Relaxed structures: V7Pt

In V7Pt, every V atom was replaced by Nb or Ta. Each began in the structure of V7Pt, and the atoms and the lattice relaxed within its symmetry.

V7Pt (I4/mmm), relaxed in MS1 (VASP):
{"group": "I4/mmm", "cell": {"a": 4.212, "c": 11.994}, "sites": [["Pt", "2b", 0, 0, 0.5], ["V", "2a", 0, 0, 0], ["V", "4e", 0, 0, 0.2469], ["V", "8g", 0, 0.5, 0.1282]]}

Nb7Pt (I4/mmm), relaxed in MS1 (VASP):
{"group": "I4/mmm", "cell": {"a": 4.602, "c": 13.094}, "sites": [["Nb", "2a", 0, 0, 0], ["Nb", "4e", 0, 0, 0.2468], ["Nb", "8g", 0, 0.5, 0.1254], ["Pt", "2b", 0, 0, 0.5]]}

Nb7Pt (I4/mmm), relaxed in r2SCAN+SOC (our DFT code):
{"group": "I4/mmm", "cell": {"a": 4.62, "c": 13.15}, "sites": [["Nb", "2a", 0, 0, 0], ["Nb", "4e", 0, 0, 0.2465], ["Nb", "8g", 0, 0.5, 0.1255], ["Pt", "2b", 0, 0, 0.5]]}

Nb7Pt (I4/mmm), relaxed in HSE06 (our DFT code):
{"group": "I4/mmm", "cell": {"a": 4.599, "c": 13.119}, "sites": [["Nb", "2a", 0, 0, 0], ["Nb", "4e", 0, 0, 0.2463], ["Nb", "8g", 0, 0.5, 0.1255], ["Pt", "2b", 0, 0, 0.5]]}

Ta7Pt (I4/mmm), relaxed in MS1 (VASP):
{"group": "I4/mmm", "cell": {"a": 4.585, "c": 13.039}, "sites": [["Pt", "2b", 0, 0, 0.5], ["Ta", "2a", 0, 0, 0], ["Ta", "4e", 0, 0, 0.2462], ["Ta", "8g", 0, 0.5, 0.1254]]}

Ta7Pt (I4/mmm), relaxed in r2SCAN+SOC (our DFT code):
{"group": "I4/mmm", "cell": {"a": 4.608, "c": 13.177}, "sites": [["Pt", "2b", 0, 0, 0.5], ["Ta", "2a", 0, 0, 0], ["Ta", "4e", 0, 0, 0.246], ["Ta", "8g", 0, 0.5, 0.1249]]}

Ta7Pt (I4/mmm), relaxed in HSE06 (our DFT code):
{"group": "I4/mmm", "cell": {"a": 4.611, "c": 13.172}, "sites": [["Pt", "2b", 0, 0, 0.5], ["Ta", "2a", 0, 0, 0], ["Ta", "4e", 0, 0, 0.2452], ["Ta", "8g", 0, 0.5, 0.1251]]}

Nb7Pt (I4/mmm), held on the lattice of V7Pt, relaxed in MS1 (VASP):
{"group": "I4/mmm", "cell": {"a": 4.212, "c": 11.992}, "sites": [["Nb", "2a", 0, 0, 0], ["Nb", "4e", 0, 0, 0.2496], ["Nb", "8g", 0, 0.5, 0.1267], ["Pt", "2b", 0, 0, 0.5]]}

Nb7Pt (I4/mmm), held on the lattice of V7Pt, relaxed in r2SCAN+SOC (our DFT code):
{"group": "I4/mmm", "cell": {"a": 4.218, "c": 11.976}, "sites": [["Nb", "2a", 0, 0, 0], ["Nb", "4e", 0, 0, 0.2497], ["Nb", "8g", 0, 0.5, 0.1269], ["Pt", "2b", 0, 0, 0.5]]}

Nb7Pt (I4/mmm), held on the lattice of V7Pt, relaxed in HSE06 (our DFT code):
{"group": "I4/mmm", "cell": {"a": 4.199, "c": 11.903}, "sites": [["Nb", "2a", 0, 0, 0], ["Nb", "4e", 0, 0, 0.2496], ["Nb", "8g", 0, 0.5, 0.127], ["Pt", "2b", 0, 0, 0.5]]}
